Relaxed structures: In4N2PAs

In In4N2PAs, one P atom in 4 was replaced by Si, S or Sn. All runs used one cell of 32 atoms, in which the atoms and the lattice relaxed.

In4N2PAs (Pmm2), relaxed in N12 (VASP):
{"group": "Pmm2", "cell": {"a": 3.861, "b": 7.739, "c": 5.461}, "sites": [["As", "1a", 0, 0, 0.7516], ["In", "1c", 0.5, 0, 0.4452], ["In", "1d", 0.5, 0.5, 0.4651], ["In", "2g", 0, 0.2568, 0.0442], ["N", "2h", 0.5, 0.2545, 0.2502], ["P", "1b", 0, 0.5, 0.7492]]}

In4N2PAs (Pmm2), relaxed in r2SCAN+SOC (our DFT code):
{"group": "Pmm2", "cell": {"a": 3.889, "b": 7.79, "c": 5.477}, "sites": [["As", "1a", 0, 0, 0.751], ["In", "1c", 0.5, 0, 0.4446], ["In", "1d", 0.5, 0.5, 0.4629], ["In", "2g", 0, 0.256, 0.0458], ["N", "2h", 0.5, 0.2539, 0.2502], ["P", "1b", 0, 0.5, 0.7496]]}

Si substituting for P in In4N2PAs (Pmm2), 1 in 4, relaxed in r2SCAN (our DFT code):
{"group": "Fmm2", "cell": {"a": 15.403, "b": 15.555, "c": 11.146}, "sites": [["As", "8b", 0.25, 0.25, 0.1248], ["As", "8d", 0.247, 0, 0.1243], ["In", "8c", 0, 0.1254, 0.9786], ["In", "8c", 0, 0.1259, 0.4832], ["In", "8d", 0.1192, 0, 0.2788], ["In", "8d", 0.1233, 0, 0.7737], ["In", "16e", 0.1223, 0.249, 0.2722], ["In", "16e", 0.2491, 0.1258, 0.973], ["N", "16e", 0.1235, 0.1257, 0.3773], ["N", "16e", 0.1242, 0.1261, 0.8721], ["P", "4a", 0, 0, 0.6246], ["P", "8c", 0, 0.2495, 0.1247], ["Si", "4a", 0, 0, 0.1207]]}

Si substituting for P in In4N2PAs (Pmm2), 1 in 4, relaxed in PBEsol (our DFT code):
{"group": "Fmm2", "cell": {"a": 15.312, "b": 15.452, "c": 11.169}, "sites": [["As", "8b", 0.25, 0.25, 0.125], ["As", "8d", 0.2456, 0, 0.1244], ["In", "8c", 0, 0.1251, 0.9775], ["In", "8c", 0, 0.1264, 0.4841], ["In", "8d", 0.1184, 0, 0.2802], ["In", "8d", 0.1237, 0, 0.7729], ["In", "16e", 0.1221, 0.2487, 0.2722], ["In", "16e", 0.2489, 0.1258, 0.9726], ["N", "16e", 0.1234, 0.1258, 0.3779], ["N", "16e", 0.124, 0.1262, 0.8716], ["P", "4a", 0, 0, 0.6246], ["P", "8c", 0, 0.2486, 0.1247], ["Si", "4a", 0, 0, 0.1205]]}

Si substituting for P in In4N2PAs (Pmm2), 1 in 4, relaxed in N12 (VASP):
{"group": "Fmm2", "cell": {"a": 15.3, "b": 15.422, "c": 11.123}, "sites": [["As", "8b", 0.25, 0.25, 0.1253], ["As", "8d", 0.2465, 0, 0.1249], ["In", "8c", 0, 0.1256, 0.9796], ["In", "8c", 0, 0.1258, 0.4845], ["In", "8d", 0.1182, 0, 0.2785], ["In", "8d", 0.1228, 0, 0.7727], ["In", "16e", 0.1217, 0.2489, 0.2713], ["In", "16e", 0.2491, 0.1258, 0.9729], ["N", "16e", 0.1233, 0.1258, 0.3775], ["N", "16e", 0.1239, 0.1263, 0.8721], ["P", "4a", 0, 0, 0.6246], ["P", "8c", 0, 0.2495, 0.1244], ["Si", "4a", 0, 0, 0.1201]]}

Si substituting for P in In4N2PAs (Pmm2), 1 in 4, relaxed in r2SCAN+SOC (our DFT code):
{"group": "Fmm2", "cell": {"a": 15.378, "b": 15.586, "c": 11.134}, "sites": [["As", "8b", 0.25, 0.25, 0.1245], ["As", "8d", 0.2464, 0, 0.124], ["In", "8c", 0, 0.1256, 0.9787], ["In", "8c", 0, 0.1259, 0.4837], ["In", "8d", 0.1189, 0, 0.2796], ["In", "8d", 0.1235, 0, 0.7739], ["In", "16e", 0.1223, 0.2489, 0.2722], ["In", "16e", 0.2491, 0.1259, 0.9733], ["N", "16e", 0.1235, 0.1256, 0.3773], ["N", "16e", 0.1242, 0.1262, 0.8718], ["P", "4a", 0, 0, 0.6246], ["P", "8c", 0, 0.2496, 0.1244], ["Si", "4a", 0, 0, 0.1196]]}

S substituting for P in In4N2PAs (Pmm2), 1 in 4, relaxed in r2SCAN (our DFT code):
{"group": "Fmm2", "cell": {"a": 15.526, "b": 15.529, "c": 11.045}, "sites": [["As", "8b", 0.25, 0.25, 0.1253], ["As", "8d", 0.2467, 0, 0.1245], ["In", "8c", 0, 0.1263, 0.4836], ["In", "8c", 0, 0.127, 0.9745], ["In", "8d", 0.1236, 0, 0.7707], ["In", "8d", 0.124, 0, 0.28], ["In", "16e", 0.1225, 0.2493, 0.2732], ["In", "16e", 0.2494, 0.1255, 0.9725], ["N", "16e", 0.1223, 0.1248, 0.376], ["N", "16e", 0.1228, 0.1243, 0.874], ["P", "4a", 0, 0, 0.6248], ["P", "8c", 0, 0.2469, 0.1254], ["S", "4a", 0, 0, 0.1245]]}

S substituting for P in In4N2PAs (Pmm2), 1 in 4, relaxed in PBEsol (our DFT code):
{"group": "Fmm2", "cell": {"a": 15.46, "b": 15.464, "c": 11.02}, "sites": [["As", "8b", 0.25, 0.25, 0.1254], ["As", "8d", 0.2467, 0, 0.1244], ["In", "8c", 0, 0.1264, 0.4838], ["In", "8c", 0, 0.1269, 0.9749], ["In", "8d", 0.1235, 0, 0.7707], ["In", "8d", 0.1238, 0, 0.2799], ["In", "16e", 0.1224, 0.2494, 0.2733], ["In", "16e", 0.2494, 0.1255, 0.9721], ["N", "16e", 0.1221, 0.1249, 0.3761], ["N", "16e", 0.1228, 0.1243, 0.8739], ["P", "4a", 0, 0, 0.6248], ["P", "8c", 0, 0.2469, 0.1255], ["S", "4a", 0, 0, 0.1245]]}

S substituting for P in In4N2PAs (Pmm2), 1 in 4, relaxed in N12 (VASP):
{"group": "Fmm2", "cell": {"a": 15.427, "b": 15.427, "c": 10.994}, "sites": [["As", "8b", 0.25, 0.25, 0.3744], ["As", "8c", 0, 0.247, 0.3756], ["In", "8c", 0, 0.1232, 0.7298], ["In", "8c", 0, 0.1241, 0.2208], ["In", "8d", 0.1262, 0, 0.0154], ["In", "8d", 0.1273, 0, 0.5242], ["In", "16e", 0.1256, 0.2494, 0.5273], ["In", "16e", 0.2493, 0.1221, 0.2275], ["N", "16e", 0.1243, 0.1225, 0.6259], ["N", "16e", 0.1248, 0.1219, 0.124], ["P", "4a", 0, 0, 0.8752], ["P", "8d", 0.2472, 0, 0.3747], ["S", "4a", 0, 0, 0.3758]]}

S substituting for P in In4N2PAs (Pmm2), 1 in 4, relaxed in r2SCAN+SOC (our DFT code):
{"group": "Fmm2", "cell": {"a": 15.521, "b": 15.525, "c": 11.043}, "sites": [["As", "8b", 0.25, 0.25, 0.1253], ["As", "8d", 0.2467, 0, 0.1245], ["In", "8c", 0, 0.1263, 0.4836], ["In", "8c", 0, 0.127, 0.9745], ["In", "8d", 0.1236, 0, 0.7707], ["In", "8d", 0.124, 0, 0.28], ["In", "16e", 0.1225, 0.2493, 0.2731], ["In", "16e", 0.2494, 0.1255, 0.9725], ["N", "16e", 0.1223, 0.1248, 0.376], ["N", "16e", 0.1228, 0.1243, 0.874], ["P", "4a", 0, 0, 0.6248], ["P", "8c", 0, 0.2469, 0.1254], ["S", "4a", 0, 0, 0.1245]]}

S substituting for P in In4N2PAs (Pmm2), 1 in 4, relaxed in HSE06 (our DFT code):
{"group": "Fmm2", "cell": {"a": 15.499, "b": 15.521, "c": 11.011}, "sites": [["As", "8b", 0.25, 0.25, 0.1251], ["As", "8d", 0.2468, 0, 0.1244], ["In", "8c", 0, 0.1262, 0.4835], ["In", "8c", 0, 0.127, 0.9747], ["In", "8d", 0.1235, 0, 0.771], ["In", "8d", 0.1241, 0, 0.2802], ["In", "16e", 0.1225, 0.2493, 0.2734], ["In", "16e", 0.2493, 0.1254, 0.9721], ["N", "16e", 0.1223, 0.1247, 0.3759], ["N", "16e", 0.1226, 0.1243, 0.8741], ["P", "4a", 0, 0, 0.6249], ["P", "8c", 0, 0.2471, 0.1254], ["S", "4a", 0, 0, 0.1246]]}

Sn substituting for P in In4N2PAs (Pmm2), 1 in 4, relaxed in r2SCAN (our DFT code):
{"group": "Fmm2", "cell": {"a": 15.083, "b": 15.783, "c": 11.375}, "sites": [["As", "8b", 0.25, 0.25, 0.1223], ["As", "8d", 0.2288, 0, 0.1213], ["In", "8c", 0, 0.1282, 0.4931], ["In", "8c", 0, 0.1332, 0.963], ["In", "8d", 0.1178, 0, 0.304], ["In", "8d", 0.1301, 0, 0.7692], ["In", "16e", 0.1231, 0.2459, 0.2713], ["In", "16e", 0.246, 0.1271, 0.9753], ["N", "16e", 0.1235, 0.1266, 0.3834], ["N", "16e", 0.1267, 0.1281, 0.8631], ["P", "4a", 0, 0, 0.6258], ["P", "8c", 0, 0.2462, 0.1234], ["Sn", "4a", 0, 0, 0.1098]]}

Sn substituting for P in In4N2PAs (Pmm2), 1 in 4, relaxed in PBEsol (our DFT code):
{"group": "Fmm2", "cell": {"a": 14.978, "b": 15.716, "c": 11.362}, "sites": [["As", "8b", 0.25, 0.25, 0.1222], ["As", "8d", 0.2266, 0, 0.121], ["In", "8c", 0, 0.1288, 0.4945], ["In", "8c", 0, 0.1326, 0.9617], ["In", "8d", 0.1168, 0, 0.3055], ["In", "8d", 0.1311, 0, 0.7682], ["In", "16e", 0.1229, 0.2454, 0.2716], ["In", "16e", 0.2458, 0.127, 0.9753], ["N", "16e", 0.1233, 0.1269, 0.3841], ["N", "16e", 0.1268, 0.128, 0.8621], ["P", "4a", 0, 0, 0.6257], ["P", "8c", 0, 0.2447, 0.1231], ["Sn", "4a", 0, 0, 0.1099]]}

Sn substituting for P in In4N2PAs (Pmm2), 1 in 4, relaxed in N12 (VASP):
{"group": "Fmm2", "cell": {"a": 14.965, "b": 15.682, "c": 11.333}, "sites": [["As", "8b", 0.25, 0.25, 0.1226], ["As", "8d", 0.2274, 0, 0.121], ["In", "8c", 0, 0.1281, 0.4943], ["In", "8c", 0, 0.1343, 0.9625], ["In", "8d", 0.1167, 0, 0.3049], ["In", "8d", 0.1305, 0, 0.7682], ["In", "16e", 0.1226, 0.2455, 0.2706], ["In", "16e", 0.2458, 0.1271, 0.9757], ["N", "16e", 0.1233, 0.1269, 0.384], ["N", "16e", 0.1267, 0.1284, 0.8628], ["P", "4a", 0, 0, 0.6262], ["P", "8c", 0, 0.2458, 0.123], ["Sn", "4a", 0, 0, 0.1084]]}

Sn substituting for P in In4N2PAs (Pmm2), 1 in 4, relaxed in r2SCAN+SOC (our DFT code):
{"group": "Fmm2", "cell": {"a": 15.086, "b": 15.774, "c": 11.369}, "sites": [["As", "8b", 0.25, 0.25, 0.1223], ["As", "8d", 0.2292, 0, 0.1214], ["In", "8c", 0, 0.1282, 0.4929], ["In", "8c", 0, 0.1331, 0.963], ["In", "8d", 0.1179, 0, 0.3037], ["In", "8d", 0.1299, 0, 0.7692], ["In", "16e", 0.1231, 0.2459, 0.2713], ["In", "16e", 0.2461, 0.1271, 0.9753], ["N", "16e", 0.1235, 0.1266, 0.3833], ["N", "16e", 0.1266, 0.128, 0.8632], ["P", "4a", 0, 0, 0.6258], ["P", "8c", 0, 0.2462, 0.1234], ["Sn", "4a", 0, 0, 0.11]]}
